Relaxed structures: NaLiNb2O6

In NaLiNb2O6, a fraction x of the Nb atoms was replaced by Ta. Every composition used one cell of 10 atoms with 2 of these sites, and the atoms and the lattice relaxed.

NaLiTaNbO6 (R3), relaxed in AM05 (SIESTA):
{"group": "R3", "cell": {"a": 5.363, "c": 13.777}, "sites": [["Li", "3a", 0, 0, 0.2183], ["Na", "3a", 0, 0, 0.7414], ["Nb", "3a", 0, 0, 0.5031], ["O", "9b", 0.0027, 0.3984, 0.2646], ["O", "9b", 0.0097, 0.5794, 0.7667], ["Ta", "3a", 0, 0, 0.9999]]}

NaLiTa2O6 (R3), relaxed in AM05 (SIESTA):
{"group": "R3", "cell": {"a": 5.364, "c": 13.728}, "sites": [["Li", "3a", 0, 0, 0.2183], ["Na", "3a", 0, 0, 0.7441], ["O", "9b", 0.0031, 0.4015, 0.2634], ["O", "9b", 0.0093, 0.5784, 0.7658], ["Ta", "3a", 0, 0, 0.0016], ["Ta", "3a", 0, 0, 0.5048]]}
